Trigonal Ta4Nb2VC7 from first principles

The starting structure is that of TaC (Fm-3m), with 1/7 of the Ta replaced by V and 2/7 of the Ta replaced by Nb in one ordered arrangement.

How was it computed?
r2SCAN: meta-GGA DFT (our DFT code), gave the structure
PBEsol: plane-wave DFT (our DFT code), relaxed for itself
PET-MAD-S 1.6: machine-learned potential, relaxed for itself
HSE06: hybrid DFT (our DFT code), relaxed for itself

Computing times, on virtual CPUs of a shared Intel Xeon server
Method | k-points | One run
r2SCAN (our DFT code) | 11×11×11 | 3.2 min on 4 CPUs
r2SCAN (VASP) | 11×11×11 | not given
PBEsol (our DFT code) | 11×11×11 | 2.5 min on 2 CPUs
MS0 (VASP) | 11×11×11 | not given
r2SCAN+SOC (our DFT code) | 11×11×11 | 6.7 min on 6 CPUs
HSE06 (our DFT code) | 10×10×10 | 3.1 min on 16 CPUs
HISS (our DFT code) | 10×10×10 | 3 min on 16 CPUs
PET-MAD-S 1.6 | n/a | under 1 s on 1 CPU
One run is the wall time to compute the 14-atom cell from scratch, at fixed geometry with those k-points, plus any analysis of its bands, orbitals and charges, which differs between methods.

The formation energy's elemental references include diamond-cubic C. HSE06 tends to make a metal's bands too wide and its moments too large, so a GGA is often nearer to measurement. The density of states is a broadened average over interpolated bands, and can be 20% or more from the value at the Fermi level itself.

Where are the atoms?
Trigonal, R3m (No. 160, hexagonal axes), with a = 3.137 Å, c = 53.491 Å
C 3a (0, 0, 0.6454), 3a (0, 0, 0.9304), 3a (0, 0, 0.2146), 3a (0, 0, 0.4998), 3a (0, 0, 0.7848), 3a (0, 0, 0.0697), 3a (0, 0, 0.3553)
V 3a (0, 0, 0.0001)
Nb 3a (0, 0, 0.2882), 3a (0, 0, 0.5724)
Ta 3a (0, 0, 0.8576), 3a (0, 0, 0.1421), 3a (0, 0, 0.4276), 3a (0, 0, 0.7119)

What does the calculation predict?
Method | Formation energy (eV/atom) | Bulk modulus (GPa) | Density of states within 0.4 eV of E_F (states/eV per atom) | Shear modulus (GPa)
r2SCAN | −0.689 | n/a | 0.36 | n/a
PBEsol | −0.631 | 332 | 0.37 | 222
PET-MAD-S 1.6 | −0.694 | 245 | n/a | 147
HSE06 | −0.686 | n/a | 0.29 | n/a

What is known of its stability?
At 0 K, PBEsol finds no imaginary vibration at the zone centre.